Relaxed structures: In2O3

In In2O3, a fraction x of the In atoms was replaced by Ti. Every composition used one cell of 10 atoms with 4 of these sites, and the atoms and the lattice relaxed.

TiIn3O6 (R3), spin-polarized, relaxed in PBEsol (Quantum ESPRESSO):
{"group": "R3", "cell": {"a": 5.459, "c": 14.272}, "sites": [["In", "3a", 0, 0, 0.1394], ["In", "3a", 0, 0, 0.3607], ["In", "3a", 0, 0, 0.8634], ["O", "9b", 0.0032, 0.3772, 0.9177], ["O", "9b", 0.0058, 0.7205, 0.7459], ["Ti", "3a", 0, 0, 0.6459]]}

TiInO3 (R3c), unstable to distortion according to a learned potential, relaxed in PBEsol (Quantum ESPRESSO):
{"group": "R3c", "cell": {"a": 5.459, "c": 13.236}, "sites": [["In", "6a", 0, 0, 0.1194], ["O", "18b", 0.0856, 0.3434, 0.9244], ["Ti", "6a", 0, 0, 0.3573]]}

Ti3InO6 (R3), spin-polarized, relaxed in PBEsol (Quantum ESPRESSO):
{"group": "R3", "cell": {"a": 5.195, "c": 14.042}, "sites": [["In", "3a", 0, 0, 0.6365], ["O", "9b", 0.0254, 0.6809, 0.4208], ["O", "9b", 0.058, 0.3552, 0.9174], ["Ti", "3a", 0, 0, 0.1501], ["Ti", "3a", 0, 0, 0.3531], ["Ti", "3a", 0, 0, 0.8457]]}
